Relaxed structures: ZrGeO4

In ZrGeO4, one Ge atom in 4 was replaced by In or Bi. All runs used one cell of 24 atoms, in which the atoms and the lattice relaxed.

ZrGeO4 (P4/nbm), relaxed in r2SCAN:
{"group": "P4/nbm", "origin": 2, "cell": {"a": 5.137, "c": 4.699}, "sites": [["Ge", "2d", 0.25, 0.75, 0.5], ["O", "8m", 0.067, 0.567, 0.7524], ["Zr", "2a", 0.25, 0.25, 0]]}

ZrGeO4 (P4/nbm), relaxed in r2SCAN+D3(BJ)-ATM:
{"group": "P4/nbm", "origin": 2, "cell": {"a": 5.127, "c": 4.693}, "sites": [["Ge", "2d", 0.25, 0.75, 0.5], ["O", "8m", 0.0668, 0.5668, 0.7524], ["Zr", "2a", 0.25, 0.25, 0]]}

In substituting for Ge in ZrGeO4 (P4/nbm), 1 in 4, spin-polarized, relaxed in r2SCAN:
{"group": "I-4m2", "cell": {"a": 7.293, "c": 9.722}, "sites": [["Ge", "2c", 0, 0.5, 0.25], ["Ge", "4e", 0, 0, 0.256], ["In", "2d", 0, 0.5, 0.75], ["O", "8i", 0, 0.1843, 0.1362], ["O", "8i", 0, 0.189, 0.6283], ["O", "8i", 0, 0.3025, 0.8997], ["O", "8i", 0, 0.3191, 0.376], ["Zr", "8g", 0.2439, 0.2439, 0]]}

In substituting for Ge in ZrGeO4 (P4/nbm), 1 in 4, spin-polarized, relaxed in PBEsol:
{"group": "I-4m2", "cell": {"a": 7.268, "c": 9.697}, "sites": [["Ge", "2a", 0, 0, 0], ["Ge", "4f", 0, 0.5, 0.5053], ["In", "2b", 0, 0, 0.5], ["O", "8i", 0, 0.1829, 0.8726], ["O", "8i", 0, 0.1996, 0.3514], ["O", "8i", 0, 0.3098, 0.6226], ["O", "8i", 0, 0.3128, 0.1146], ["Zr", "8h", 0.2446, 0.2554, 0.25]]}

In substituting for Ge in ZrGeO4 (P4/nbm), 1 in 4, spin-polarized, relaxed in r2SCAN+D3(BJ)-ATM:
{"group": "I-4m2", "cell": {"a": 7.279, "c": 9.703}, "sites": [["Ge", "2c", 0, 0.5, 0.25], ["Ge", "4e", 0, 0, 0.2558], ["In", "2d", 0, 0.5, 0.75], ["O", "8i", 0, 0.1847, 0.1362], ["O", "8i", 0, 0.1892, 0.6283], ["O", "8i", 0, 0.3022, 0.8995], ["O", "8i", 0, 0.3188, 0.3761], ["Zr", "8g", 0.2441, 0.2441, 0]]}

Bi substituting for Ge in ZrGeO4 (P4/nbm), 1 in 4, spin-polarized, relaxed in r2SCAN:
{"group": "I-4m2", "cell": {"a": 7.317, "c": 9.785}, "sites": [["Bi", "2d", 0, 0.5, 0.75], ["Ge", "2c", 0, 0.5, 0.25], ["Ge", "4e", 0, 0, 0.251], ["O", "8i", 0, 0.1855, 0.134], ["O", "8i", 0, 0.1898, 0.6317], ["O", "8i", 0, 0.2976, 0.9013], ["O", "8i", 0, 0.318, 0.3784], ["Zr", "8g", 0.2466, 0.2466, 0]]}

Bi substituting for Ge in ZrGeO4 (P4/nbm), 1 in 4, spin-polarized, relaxed in PBEsol:
{"group": "I-4m2", "cell": {"a": 7.288, "c": 9.78}, "sites": [["Bi", "2d", 0, 0.5, 0.75], ["Ge", "2c", 0, 0.5, 0.25], ["Ge", "4e", 0, 0, 0.2508], ["O", "8i", 0, 0.1888, 0.1342], ["O", "8i", 0, 0.1915, 0.6309], ["O", "8i", 0, 0.2947, 0.901], ["O", "8i", 0, 0.3162, 0.3798], ["Zr", "8g", 0.2471, 0.2471, 0]]}

Bi substituting for Ge in ZrGeO4 (P4/nbm), 1 in 4, spin-polarized, relaxed in r2SCAN+D3(BJ)-ATM:
{"group": "I-4m2", "cell": {"a": 7.302, "c": 9.77}, "sites": [["Bi", "2d", 0, 0.5, 0.75], ["Ge", "2c", 0, 0.5, 0.25], ["Ge", "4e", 0, 0, 0.2509], ["O", "8i", 0, 0.1859, 0.1341], ["O", "8i", 0, 0.1899, 0.6317], ["O", "8i", 0, 0.2973, 0.9011], ["O", "8i", 0, 0.3178, 0.3785], ["Zr", "8g", 0.2468, 0.2468, 0]]}
